Relaxed structures: TiNiSi2

One point defect at a time was put into TiNiSi2: Si vacancy (site 2 of 2); Ti vacancy. The perfect cell has 32 atoms. Its lattice was held, and the atoms relaxed.

A neutral Si vacancy (site 2 of 2) in TiNiSi2 (P4/mmm), 32-atom cell, relaxed in PBEsol (VASP):
{"group": "Fmm2", "cell": {"a": 7.542, "b": 13.988, "c": 15.083}, "sites": [["Ni", "8c", 0, 0.1418, 0.631], ["Ni", "8c", 0, 0.142, 0.1261], ["Ni", "8c", 0, 0.1422, 0.8811], ["Ni", "8c", 0, 0.1599, 0.38], ["Si", "4a", 0, 0, 0.0405], ["Si", "4a", 0, 0, 0.2074], ["Si", "4a", 0, 0, 0.3881], ["Si", "8b", 0.25, 0.25, 0.129], ["Si", "8b", 0.25, 0.25, 0.3807], ["Si", "8c", 0, 0.2422, 0.7532], ["Si", "8c", 0, 0.2472, 0.007], ["Si", "8d", 0.1609, 0, 0.8761], ["Si", "8d", 0.1621, 0, 0.6321], ["Ti", "16e", 0.2381, 0.1116, 0.502], ["Ti", "16e", 0.2382, 0.1158, 0.2565]]}

A neutral Ti vacancy in TiNiSi2 (P4/mmm), 32-atom cell, relaxed in PBEsol (VASP):
{"group": "Fmmm", "cell": {"a": 7.542, "b": 13.988, "c": 15.083}, "sites": [["Ni", "16j", 0.25, 0.25, 0.1247], ["Ni", "16n", 0.2351, 0, 0.1201], ["Si", "16k", 0.25, 0.1251, 0.25], ["Si", "16m", 0, 0.118, 0.1211], ["Si", "16m", 0, 0.1263, 0.3765], ["Si", "16o", 0.2389, 0.1183, 0], ["Ti", "4b", 0, 0, 0.5], ["Ti", "8c", 0, 0.25, 0.25], ["Ti", "8h", 0, 0.2498, 0.5], ["Ti", "8i", 0, 0, 0.2552]]}
